Relaxed structures: ZnMnAsO

One point defect at a time was put into ZnMnAsO: O vacancy; As interstitial. The perfect cell has 32 atoms. Its lattice was held, and the atoms relaxed.

ZnMnAsO (P4mm), spin-polarized, relaxed in r2SCAN:
{"group": "P4mm", "cell": {"a": 3.911, "c": 9.351}, "sites": [["As", "1a", 0, 0, 0.1669], ["As", "1b", 0.5, 0.5, 0.8331], ["Mn", "1a", 0, 0, 0.4463], ["Mn", "1b", 0.5, 0.5, 0.5537], ["O", "2c", 0, 0.5, 0.5], ["Zn", "2c", 0, 0.5, 0]]}

ZnMnAsO (started in P4mm), spin-polarized, relaxed in PBEsol:
{"group": "P4/nmm", "origin": 2, "cell": {"a": 3.879, "c": 9.124}, "sites": [["As", "2c", 0.25, 0.25, 0.1723], ["Mn", "2c", 0.25, 0.25, 0.4486], ["O", "2b", 0.25, 0.75, 0.5], ["Zn", "2a", 0.25, 0.75, 0]]}

ZnMnAsO (started in P4mm), spin-polarized, relaxed in r2SCAN+rVV10:
{"group": "P4/nmm", "origin": 2, "cell": {"a": 3.9, "c": 9.287}, "sites": [["As", "2c", 0.25, 0.25, 0.1678], ["Mn", "2c", 0.25, 0.25, 0.4465], ["O", "2b", 0.25, 0.75, 0.5], ["Zn", "2a", 0.25, 0.75, 0]]}

A neutral O vacancy in ZnMnAsO (P4mm), 32-atom cell, spin-polarized, relaxed in r2SCAN:
{"group": "I-4m2", "cell": {"a": 7.823, "c": 18.703}, "sites": [["As", "8i", 0, 0.2484, 0.6672], ["As", "8i", 0, 0.2505, 0.1663], ["Mn", "8i", 0, 0.251, 0.5279], ["Mn", "8i", 0, 0.2538, 0.0281], ["O", "2b", 0, 0, 0.5], ["O", "4f", 0, 0.5, 0.5081], ["O", "8g", 0.2444, 0.2444, 0], ["Zn", "2c", 0, 0.5, 0.25], ["Zn", "2d", 0, 0.5, 0.75], ["Zn", "4e", 0, 0, 0.2491], ["Zn", "8h", 0.25, 0.25, 0.25]]}

A neutral O vacancy in ZnMnAsO (P4mm), 32-atom cell, spin-polarized, relaxed in PBEsol:
{"group": "Imm2", "cell": {"a": 7.758, "b": 7.758, "c": 18.248}, "sites": [["As", "4c", 0.2475, 0, 0.9148], ["As", "4c", 0.2484, 0.5, 0.9121], ["As", "4d", 0, 0.2476, 0.5851], ["As", "4d", 0, 0.2515, 0.0879], ["Mn", "4c", 0.248, 0, 0.2725], ["Mn", "4c", 0.2484, 0.5, 0.276], ["Mn", "4d", 0, 0.248, 0.2275], ["Mn", "4d", 0, 0.2517, 0.7239], ["O", "2a", 0, 0, 0.75], ["O", "2b", 0, 0.5, 0.2599], ["O", "2b", 0, 0.5, 0.7402], ["O", "8e", 0.2445, 0.2446, 0.25], ["Zn", "2a", 0, 0, 0.0023], ["Zn", "2a", 0, 0, 0.4977], ["Zn", "2b", 0, 0.5, 0], ["Zn", "2b", 0, 0.5, 0.4999], ["Zn", "8e", 0.2485, 0.2514, 0]]}

A neutral O vacancy in ZnMnAsO (P4mm), 32-atom cell, spin-polarized, relaxed in r2SCAN+rVV10:
{"group": "Imm2", "cell": {"a": 7.8, "b": 7.8, "c": 18.573}, "sites": [["As", "4c", 0.2483, 0, 0.9167], ["As", "4c", 0.2493, 0.5, 0.9157], ["As", "4d", 0, 0.2483, 0.5833], ["As", "4d", 0, 0.2506, 0.0843], ["Mn", "4c", 0.2475, 0.5, 0.7774], ["Mn", "4c", 0.2488, 0.5, 0.2775], ["Mn", "4d", 0, 0.2512, 0.7225], ["Mn", "4d", 0, 0.2524, 0.2226], ["O", "2a", 0, 0, 0.75], ["O", "2b", 0, 0.5, 0.2583], ["O", "2b", 0, 0.5, 0.7417], ["O", "8e", 0.2449, 0.2449, 0.25], ["Zn", "2a", 0, 0, 0.001], ["Zn", "2a", 0, 0, 0.4989], ["Zn", "2b", 0, 0.5, 0], ["Zn", "2b", 0, 0.5, 0.5], ["Zn", "8e", 0.2499, 0.2501, 0]]}

A neutral As interstitial in ZnMnAsO (P4mm), 32-atom cell, spin-polarized, relaxed in r2SCAN:
{"group": "I4mm", "cell": {"a": 7.823, "c": 18.703}, "sites": [["As", "2a", 0, 0, 0.163], ["As", "2a", 0, 0, 0.3644], ["As", "2a", 0, 0, 0.6703], ["As", "4b", 0, 0.5, 0.1672], ["As", "8c", 0.248, 0.248, 0.3354], ["Mn", "2a", 0, 0, 0.0203], ["Mn", "2a", 0, 0, 0.5115], ["Mn", "4b", 0, 0.5, 0.0341], ["Mn", "8c", 0.2491, 0.2491, 0.9756], ["O", "8d", 0, 0.2434, 0.0013], ["O", "8d", 0, 0.2455, 0.5024], ["Zn", "8d", 0, 0.2506, 0.2446], ["Zn", "8d", 0, 0.2537, 0.7505]]}

A neutral As interstitial in ZnMnAsO (P4mm), 32-atom cell, spin-polarized, relaxed in PBEsol:
{"group": "I4mm", "cell": {"a": 7.758, "c": 18.248}, "sites": [["As", "2a", 0, 0, 0.1626], ["As", "2a", 0, 0, 0.3654], ["As", "2a", 0, 0, 0.665], ["As", "4b", 0, 0.5, 0.1624], ["As", "8c", 0.2483, 0.2483, 0.838], ["Mn", "2a", 0, 0, 0.0229], ["Mn", "2a", 0, 0, 0.5114], ["Mn", "4b", 0, 0.5, 0.0275], ["Mn", "8c", 0.2492, 0.2492, 0.9772], ["O", "8d", 0, 0.2471, 0.0025], ["O", "8d", 0, 0.2495, 0.504], ["Zn", "8d", 0, 0.2528, 0.7483], ["Zn", "8d", 0, 0.2532, 0.2459]]}

A neutral As interstitial in ZnMnAsO (P4mm), 32-atom cell, spin-polarized, relaxed in r2SCAN+rVV10:
{"group": "I4mm", "cell": {"a": 7.8, "c": 18.573}, "sites": [["As", "2a", 0, 0, 0.1628], ["As", "2a", 0, 0, 0.364], ["As", "2a", 0, 0, 0.6687], ["As", "4b", 0, 0.5, 0.1667], ["As", "8c", 0.2494, 0.2494, 0.3359], ["Mn", "2a", 0, 0, 0.0204], ["Mn", "2a", 0, 0, 0.5119], ["Mn", "4b", 0, 0.5, 0.0334], ["Mn", "8c", 0.2491, 0.2491, 0.976], ["O", "8d", 0, 0.2437, 0.0015], ["O", "8d", 0, 0.2458, 0.5024], ["Zn", "8d", 0, 0.2509, 0.2451], ["Zn", "8d", 0, 0.2531, 0.7499]]}
